SnZnTe2 (P-6m2)

SnZnTe2 was derived from SnZnSe2 (P-6m2; itself made from InSe by substitution) by replacing Se by Te.

We optimised the atoms and lattice with plane-wave rev-vdW-DF2 in VASP, keeping the symmetry.

Computing times, on virtual CPUs of a shared server
Method | k-points | One run
rev-vdW-DF2 (VASP) | 10×10×2 | 2.4 min on 8 CPUs
One run is the wall time to compute the 8-atom cell from scratch, at fixed geometry with those k-points, plus any analysis of its bands, orbitals and charges, which differs between methods.

A machine-learned potential finds that this structure, once disturbed, distorts and gains at least 119 meV per atom. Spin-orbit coupling is left out of the properties listed below, though the crystal holds Te.

{"space_group": "P-6m2 (No. 187)", "abc_angstrom": [4.292, 4.292, 18.525], "angles": [90, 90, 120], "sites": [["Zn", "2i", 0.6667, 0.3333, 0.4081], ["Te", "2h", 0.3333, 0.6667, 0.1962], ["Te", "2g", 0, 0, 0.3739], ["Sn", "2g", 0, 0, 0.1072]]}

At 0 K, local-orbital LDA in the program CP2K finds it unstable, with imaginary vibration at the zone centre (down to 29i cm⁻¹).

Band gap (eV): rev-vdW-DF2 gives 0.33
Formation energy (eV/atom): rev-vdW-DF2 gives −0.136
Volume per atom (Å³): rev-vdW-DF2 gives 36.94

In rev-vdW-DF2 the gap is indirect; the valence edge is mainly Te p. Local-orbital LDA in the program CP2K disagrees on the volume per atom, giving 33.10 Å³.